Relaxed structures: NbW2Si6

One point defect at a time was put into NbW2Si6: Si vacancy (next to 3 Nb, 5 Si and 2 W); W-on-Nb antisite; Si-on-W antisite. The perfect cell has 36 atoms. Its lattice was held, and the atoms relaxed.

A neutral Si vacancy (next to 3 Nb, 5 Si and 2 W) in NbW2Si6 (C222), 36-atom cell, relaxed in PBEsol:
35
Lattice="-4.6705 0 -6.5342 4.6705 0 -6.5342 4.6705 -8.036 0" pbc="T T T"
Si 3.56 -7.383 -11.969
Si 3.454 -4.653 -11.988
Si 1.125 -0.654 -11.99
Nb 2.335 -8.029 -9.801
Si 4.772 -6.677 -9.798
Si 2.335 -5.321 -9.801
Nb 0.031 -4.003 -9.806
Nb 4.639 -4.003 -9.796
Si 2.335 -2.738 -9.801
Si -0.01 -1.276 -9.798
Nb 2.335 -0.032 -9.801
Si 5.958 -4.713 -7.733
Si 1.11 -7.383 -7.634
Si 5.832 -7.349 -7.627
W 3.505 -6.024 -7.617
Si 1.217 -4.653 -7.615
Si -1.218 -3.385 -7.646
Si 3.496 -3.397 -7.57
W 1.167 -2.001 -7.614
Si 3.545 -0.654 -7.612
Si -1.122 -0.641 -7.615
W 1.151 -6.036 -5.514
W 5.836 -6.024 -5.451
Si 5.845 -3.397 -5.498
W -1.167 -2.001 -5.454
W 3.492 -1.997 -5.452
Si 1.122 -0.641 -5.454
Si 3.51 -7.349 -5.441
Si 1.218 -3.385 -5.423
Si 3.383 -4.713 -5.335
Si 4.569 -6.677 -3.27
Si 2.335 -2.828 -3.267
Si 0.01 -1.276 -3.27
W 1.179 -1.997 -1.083
W 3.52 -6.036 -1.02

A neutral W-on-Nb antisite in NbW2Si6 (C222), 36-atom cell, relaxed in PBEsol:
{"group": "F222", "cell": {"a": 9.341, "b": 13.068, "c": 16.072}, "sites": [["Nb", "4d", 0.25, 0.25, 0.75], ["Nb", "8f", 0, 0.25, 0.5], ["Si", "8h", 0.25, 0.25, 0.0816], ["Si", "8h", 0.25, 0.25, 0.5809], ["Si", "16k", 0.0011, 0.2494, 0.1687], ["Si", "16k", 0.1211, 0.0831, 0.7907], ["Si", "16k", 0.1229, 0.0831, 0.2906], ["Si", "16k", 0.1282, 0.0828, 0.459], ["Si", "16k", 0.1285, 0.0831, 0.9592], ["W", "4c", 0.25, 0.25, 0.25], ["W", "16k", 0.1237, 0.0832, 0.6252], ["W", "16k", 0.1256, 0.0821, 0.1254]]}

A neutral Si-on-W antisite in NbW2Si6 (C222), 36-atom cell, relaxed in PBEsol:
36
Lattice="-4.6705 0 -6.5342 4.6705 0 -6.5342 4.6705 -8.036 0" pbc="T T T"
Si 3.502 -7.367 -11.965
Si 3.431 -4.682 -11.985
Si 1.093 -0.64 -11.97
Si 4.66 -6.765 -9.805
Si 2.305 -5.34 -9.803
Nb 4.643 -4.041 -9.814
Si 2.278 -2.75 -9.816
Si -0.01 -1.416 -9.774
Nb 2.323 -0.053 -9.753
Si 1.599 -1.747 -7.658
Si 1.196 -7.348 -7.607
Si 5.784 -7.312 -7.615
W 3.49 -6.04 -7.615
Si 5.88 -4.661 -7.621
Si 1.151 -4.637 -7.629
Si -1.184 -3.351 -7.62
Si 3.507 -3.417 -7.612
Si -1.136 -0.696 -7.583
Si 3.702 -0.555 -7.615
Si 3.423 -4.685 -5.452
Si 5.845 -3.398 -5.47
Si 1.098 -3.299 -5.519
W 3.432 -1.985 -5.502
Si 1.097 -0.677 -5.468
Si 3.491 -7.382 -5.431
W 1.139 -6.03 -5.443
W 5.816 -6.044 -5.448
W -1.197 -2.037 -5.43
Si 4.668 -6.77 -3.256
Si 2.302 -5.318 -3.264
Nb 4.622 -4.035 -3.302
Si 2.297 -2.746 -3.288
Si 0 -1.325 -3.275
Nb 2.329 -0.027 -3.261
W 3.494 -6.03 -1.082
W 1.152 -2.007 -1.059
